Relaxed structures: PbSe

One point defect at a time was put into PbSe: H interstitial; Li interstitial. The perfect cell has 32 atoms. Its lattice was held, and the atoms relaxed.

A neutral H interstitial in PbSe (Fm-3m), 32-atom cell, relaxed in PBEsol (Quantum ESPRESSO):
{"group": "Fmm2", "cell": {"a": 12.195, "b": 17.247, "c": 17.247}, "sites": [["H", "4a", 0, 0, 0.1523], ["Pb", "8b", 0.25, 0.25, 0.2467], ["Pb", "8b", 0.25, 0.25, 0.4938], ["Pb", "8c", 0, 0.121, 0.8733], ["Pb", "8c", 0, 0.1219, 0.6194], ["Pb", "8c", 0, 0.1291, 0.3698], ["Pb", "8c", 0, 0.1423, 0.117], ["Pb", "8d", 0.2456, 0, 0.7443], ["Pb", "8d", 0.2495, 0, 0.9968], ["Se", "4a", 0, 0, 0.0038], ["Se", "4a", 0, 0, 0.2417], ["Se", "4a", 0, 0, 0.4934], ["Se", "4a", 0, 0, 0.7458], ["Se", "8c", 0, 0.246, 0.7478], ["Se", "8c", 0, 0.2463, 0.4918], ["Se", "16e", 0.2493, 0.1264, 0.1203], ["Se", "16e", 0.2498, 0.1237, 0.3702]]}

A neutral Li interstitial in PbSe (Fm-3m), 32-atom cell, relaxed in PBEsol (Quantum ESPRESSO):
{"group": "I-43m", "cell": {"a": 12.195}, "sites": [["Li", "2a", 0, 0, 0], ["Pb", "8c", 0.1392, 0.1392, 0.8608], ["Pb", "24g", 0.1219, 0.1219, 0.3703], ["Se", "8c", 0.1212, 0.1212, 0.1212], ["Se", "24g", 0.12, 0.3726, 0.3726]]}
